Relaxed structures: HfZrAg

Films of HfZrAg with (110) faces were cut to different thicknesses. Each has the bulk's composition, and bare surfaces. The in-plane lattice was held at the bulk's, and all atoms relaxed.

The (110) surface of HfZrAg (I4mm), 4.5 Å film, relaxed in r2SCAN:
6
Lattice="6.4126 -0.0036 0 -1.6282 4.2734 0 0 0 15.2621" pbc="T T F"
Ag 1.809 0.689 6.627
Hf -0.812 2.138 6.627
Zr 2.849 3.532 6.581
Hf 0.003 0.001 8.635
Ag 0.995 2.826 8.635
Zr 3.663 1.396 8.681

The (110) surface of HfZrAg (I4mm), 4.5 Å film, relaxed in PBEsol:
6
Lattice="6.3534 0.0001 0 -1.6108 4.2276 0 0 0 15.2621" pbc="T T F"
Ag 1.798 0.685 6.626
Hf -0.805 2.114 6.632
Zr 2.822 3.496 6.589
Hf 0 0 8.63
Ag 0.992 2.799 8.636
Zr 3.627 1.382 8.673

The (110) surface of HfZrAg (I4mm), 6.8 Å film, relaxed in r2SCAN:
9
Lattice="6.4126 -0.0036 0 -1.6282 4.2734 0 0 0 17.5241" pbc="T T F"
Zr 2.857 3.536 6.52
Ag 1.776 0.677 6.632
Hf -0.77 2.153 6.592
Zr 3.643 1.388 8.762
Ag 1.013 2.833 8.762
Hf 4.755 4.259 8.762
Ag 1.776 0.677 10.892
Hf -0.77 2.153 10.932
Zr 2.857 3.536 11.004

The (110) surface of HfZrAg (I4mm), 6.8 Å film, relaxed in PBEsol:
9
Lattice="6.3534 0.0001 0 -1.6108 4.2276 0 0 0 17.5241" pbc="T T F"
Zr 2.828 3.498 6.542
Ag 1.766 0.673 6.645
Hf -0.767 2.128 6.606
Zr 3.608 1.375 8.762
Ag 1.012 2.806 8.762
Hf 4.717 4.218 8.762
Ag 1.766 0.673 10.879
Hf -0.767 2.128 10.918
Zr 2.828 3.498 10.982

The (110) surface of HfZrAg (I4mm), 9.0 Å film, relaxed in r2SCAN:
12
Lattice="6.4126 -0.0036 0 -1.6282 4.2734 0 0 0 19.7862" pbc="T T F"
Zr 2.874 3.542 6.489
Ag 1.742 0.664 6.605
Hf -0.735 2.167 6.616
Zr 3.645 1.389 8.684
Ag 1.02 2.835 8.774
Hf 4.744 4.254 8.753
Ag 1.834 0.699 11.012
Hf 5.558 2.118 11.033
Zr 2.831 3.526 11.102
Hf 0.079 0.03 13.17
Ag 0.928 2.8 13.182
Zr 3.688 1.405 13.297

The (110) surface of HfZrAg (I4mm), 9.0 Å film, relaxed in PBEsol:
12
Lattice="6.3534 0.0001 0 -1.6108 4.2276 0 0 0 19.7862" pbc="T T F"
Zr 2.842 3.504 6.525
Ag 1.736 0.662 6.632
Hf -0.734 2.141 6.639
Zr 3.613 1.377 8.697
Ag 1.014 2.807 8.795
Hf 4.705 4.213 8.76
Ag 1.819 0.693 10.992
Hf 5.511 2.1 11.026
Zr 2.808 3.49 11.089
Hf 0.071 0.027 13.147
Ag 0.931 2.775 13.154
Zr 3.647 1.39 13.262

The (110) surface of HfZrAg (I4mm), 11.3 Å film, relaxed in r2SCAN:
15
Lattice="6.4126 -0.0036 0 -1.6282 4.2734 0 0 0 22.0483" pbc="T T F"
Zr 2.869 3.54 6.502
Ag 1.767 0.673 6.598
Hf -0.747 2.162 6.576
Zr 3.654 1.392 8.714
Hf 4.77 4.264 8.733
Ag 0.992 2.825 8.756
Ag 1.776 0.677 11.024
Hf 5.595 2.132 11.024
Zr 2.859 3.536 11.024
Zr 3.654 1.392 13.335
Ag 0.992 2.825 13.292
Hf 4.77 4.264 13.315
Ag 1.767 0.673 15.45
Hf -0.747 2.162 15.472
Zr 2.869 3.54 15.546

The (110) surface of HfZrAg (I4mm), 11.3 Å film, relaxed in PBEsol:
15
Lattice="6.3534 0.0001 0 -1.6108 4.2276 0 0 0 22.0483" pbc="T T F"
Zr 2.842 3.503 6.55
Ag 1.757 0.669 6.628
Hf -0.747 2.136 6.614
Zr 3.615 1.378 8.733
Ag 0.988 2.797 8.787
Hf 4.733 4.224 8.755
Ag 1.77 0.674 11.024
Hf 5.544 2.112 11.024
Zr 2.831 3.499 11.024
Zr 3.615 1.378 13.315
Ag 0.988 2.797 13.261
Hf 4.733 4.224 13.293
Ag 1.757 0.669 15.42
Hf -0.747 2.136 15.434
Zr 2.842 3.503 15.499
